Relaxed structures: La6GeAs3S2

In La6GeAs3S2, one As atom in 9 (site 2 of 2) was replaced by Al, Si or P. All runs used one cell of 36 atoms, in which the atoms and the lattice relaxed.

Al substituting for As (site 2 of 2) in La6GeAs3S2 (P-1), 1 in 9, relaxed in r2SCAN:
36
Lattice="1.9725 4.3414 -8.4579 -9.4287 -2.168 -0.0025 -1.9761 8.6825 8.4569" pbc="T T T"
Ge 1.971 4.339 -8.449
La -7.94 4.342 -6.343
S -4.964 4.368 -5.601
La -1.997 4.377 -4.899
As -8.431 2.186 -4.222
La -5.47 2.182 -3.536
La -5.492 6.51 -3.527
S -2.528 6.515 -2.86
S -2.523 2.19 -2.843
La 0.484 2.18 -2.123
La 0.484 6.506 -2.108
La 0.473 10.846 -2.106
As -5.929 0.015 -1.459
As -5.919 4.345 -1.438
As -5.938 8.67 -1.448
La -2.958 0.065 -0.759
La -2.964 8.628 -0.755
La -2.969 4.338 -0.683
Ge -9.426 2.172 -0.001
Ge -9.423 6.507 0.007
La -6.46 2.161 0.685
La -6.459 6.521 0.684
La -6.49 10.862 0.686
As -3.513 2.185 1.433
As -3.51 6.502 1.435
Al -3.507 10.857 1.415
La -9.916 4.35 2.107
La -9.831 8.674 2.148
S -6.911 4.339 2.857
S -6.92 8.667 2.869
La -3.954 4.345 3.507
La -3.967 8.65 3.565
As -0.999 4.34 4.228
As -10.406 6.497 4.248
La -7.454 6.509 4.95
S -4.496 6.496 5.587

Al substituting for As (site 2 of 2) in La6GeAs3S2 (P-1), 1 in 9, relaxed in PBEsol:
36
Lattice="1.9322 4.2705 -8.3171 -9.2784 -2.134 -0.013 -1.9352 8.5464 8.3191" pbc="T T T"
Ge 1.922 4.263 -8.302
La -7.816 4.272 -6.227
S -4.888 4.287 -5.53
La -1.993 4.325 -4.792
As -8.311 2.145 -4.163
La -5.366 2.149 -3.495
La -5.39 6.405 -3.489
S -2.473 2.157 -2.802
S -2.481 6.406 -2.808
La 0.47 2.144 -2.099
La 0.469 6.403 -2.087
As -5.845 0.009 -1.431
As -5.843 4.277 -1.416
As -5.858 8.537 -1.42
La -2.922 0.083 -0.79
La -2.933 8.47 -0.784
La -2.94 4.268 -0.695
Ge -9.278 2.137 -0.007
Ge -0.015 8.546 0.018
La -6.343 2.13 0.689
La -6.343 6.413 0.687
La -6.388 10.69 0.686
As -3.442 2.138 1.402
As -3.442 6.409 1.405
Al -3.403 10.684 1.377
La -9.753 4.28 2.083
La -9.637 8.537 2.132
S -6.809 4.272 2.791
S -6.795 8.54 2.8
La -3.911 4.276 3.458
La -3.922 8.495 3.534
As -0.979 4.273 4.161
As -10.243 6.398 4.167
La -7.309 6.405 4.848
S -4.411 6.396 5.51
La -1.478 6.402 6.233

Si substituting for As (site 2 of 2) in La6GeAs3S2 (P-1), 1 in 9, relaxed in r2SCAN:
36
Lattice="1.9793 4.3359 -8.443 -9.4316 -2.1681 0.0029 -1.9787 8.6705 8.4425" pbc="T T T"
S -4.945 4.348 -5.586
La -1.977 4.314 -4.944
As -8.429 2.175 -4.213
La -5.473 2.167 -3.518
La -5.475 6.501 -3.513
S -2.525 6.504 -2.852
S -2.523 2.176 -2.84
La 0.48 2.168 -2.111
La 0.475 6.503 -2.108
La 0.479 10.839 -2.105
As -5.925 0.008 -1.443
As -5.92 4.336 -1.434
As -5.928 8.662 -1.442
La -2.97 -0.013 -0.682
La -2.966 4.335 -0.688
La -2.974 8.682 -0.679
Ge -9.423 -2.163 0.001
Ge -9.429 2.168 0.003
Ge -9.417 6.496 0.003
La -6.462 2.163 0.687
La -6.464 6.508 0.691
La -6.441 10.838 0.702
As -3.512 2.181 1.434
As -3.51 6.49 1.437
Si -3.521 10.837 1.436
La -9.909 -0.002 2.109
La -9.912 4.338 2.108
La -9.917 8.67 2.114
S -6.91 4.333 2.854
S -6.92 8.659 2.863
La -3.954 4.335 3.516
La -3.957 8.694 3.503
As -0.993 4.335 4.219
As -10.41 6.495 4.233
La -7.455 6.504 4.934
S -4.501 6.494 5.584

Si substituting for As (site 2 of 2) in La6GeAs3S2 (P-1), 1 in 9, relaxed in PBEsol:
36
Lattice="1.9425 4.2698 -8.2998 -9.2855 -2.1355 -0.0041 -1.9419 8.5406 8.3004" pbc="T T T"
La -7.806 4.27 -6.214
S -4.877 4.279 -5.509
La -1.972 4.258 -4.838
As -8.305 2.141 -4.151
La -5.369 2.135 -3.478
La -5.372 6.403 -3.472
S -2.476 2.141 -2.784
S -2.478 6.405 -2.794
La 0.466 2.138 -2.094
La 0.462 6.404 -2.089
As -5.846 0.006 -1.42
As -5.842 4.271 -1.411
As -5.85 8.534 -1.417
La -2.937 -0.004 -0.699
La -2.936 4.268 -0.696
La -2.942 8.543 -0.696
Ge -9.278 -2.131 -0.005
Ge -9.283 2.135 -0.004
Ge -9.276 6.4 -0.003
La -6.346 2.131 0.691
La -6.348 6.41 0.694
La -6.335 10.676 0.702
As -3.442 2.143 1.407
As -3.441 6.396 1.409
Si -3.452 10.674 1.408
La -9.752 4.272 2.084
La -9.749 8.539 2.091
S -6.809 4.269 2.789
S -6.818 8.532 2.796
La -3.911 4.27 3.468
La -3.915 8.553 3.466
As -0.975 4.27 4.149
As -10.25 6.399 4.154
La -7.316 6.406 4.831
S -4.419 6.399 5.501
La -1.478 6.404 6.212

P substituting for As (site 2 of 2) in La6GeAs3S2 (P-1), 1 in 9, relaxed in r2SCAN:
36
Lattice="1.9792 4.3245 -8.4218 -9.414 -2.1629 0.0067 -1.979 8.6524 8.4236" pbc="T T T"
La -7.91 4.322 -6.313
S -4.916 4.322 -5.573
La -1.965 4.295 -4.936
As 0.988 4.322 -4.21
La -5.464 2.158 -3.501
La -5.459 6.488 -3.501
S -2.516 2.156 -2.839
S -2.516 6.485 -2.843
La 0.478 2.159 -2.096
La 0.471 6.488 -2.1
As -5.908 -0.003 -1.423
As -5.913 4.325 -1.427
As -5.91 8.654 -1.426
La -2.961 -0.028 -0.662
La -2.96 4.325 -0.688
La -2.968 8.68 -0.663
Ge 0 4.325 0.002
Ge -0.005 8.654 0.001
Ge -9.404 10.812 0.014
La -6.452 2.162 0.693
La -6.457 6.492 0.693
La -6.422 10.812 0.705
As -3.501 2.16 1.434
As -3.505 6.492 1.433
P -3.507 10.814 1.438
La -9.894 4.327 2.107
La -0.508 10.815 2.095
S -6.898 4.328 2.849
S -6.902 8.655 2.847
La -3.949 4.326 3.513
La -3.947 8.68 3.485
As -10.402 2.164 4.219
As -0.992 8.655 4.21
La -7.442 6.494 4.917
S -4.494 6.496 5.577
La -1.501 6.493 6.322

P substituting for As (site 2 of 2) in La6GeAs3S2 (P-1), 1 in 9, relaxed in PBEsol:
36
Lattice="1.9463 4.2601 -8.283 -9.2768 -2.1318 0.0016 -1.9449 8.5244 8.2856" pbc="T T T"
La -7.792 4.257 -6.196
S -4.854 4.258 -5.495
La -1.957 4.23 -4.842
As 0.972 4.257 -4.14
La -5.367 2.125 -3.461
La -5.361 6.391 -3.461
S -2.473 2.121 -2.78
S -2.472 6.388 -2.786
La 0.466 2.127 -2.079
La 0.459 6.392 -2.083
As -5.834 -0.003 -1.401
As -5.84 4.261 -1.404
As -5.837 8.525 -1.404
La -2.932 -0.029 -0.669
La -2.931 4.26 -0.696
La -2.938 8.552 -0.671
Ge 0 4.261 0.002
Ge -0.004 8.525 0.001
Ge -9.263 10.65 0.009
La -6.343 2.129 0.697
La -6.347 6.396 0.697
La -6.31 10.652 0.71
As -3.436 2.127 1.408
As -3.439 6.395 1.405
P -3.442 10.654 1.411
La -9.743 4.262 2.085
La -0.497 10.655 2.078
S -6.803 4.264 2.787
S -6.809 8.526 2.785
La -3.906 8.551 3.44
La -3.909 4.262 3.468
As -10.248 2.131 4.145
As -0.975 8.526 4.142
La -7.311 6.397 4.818
S -4.417 6.401 5.493
La -1.48 6.397 6.2
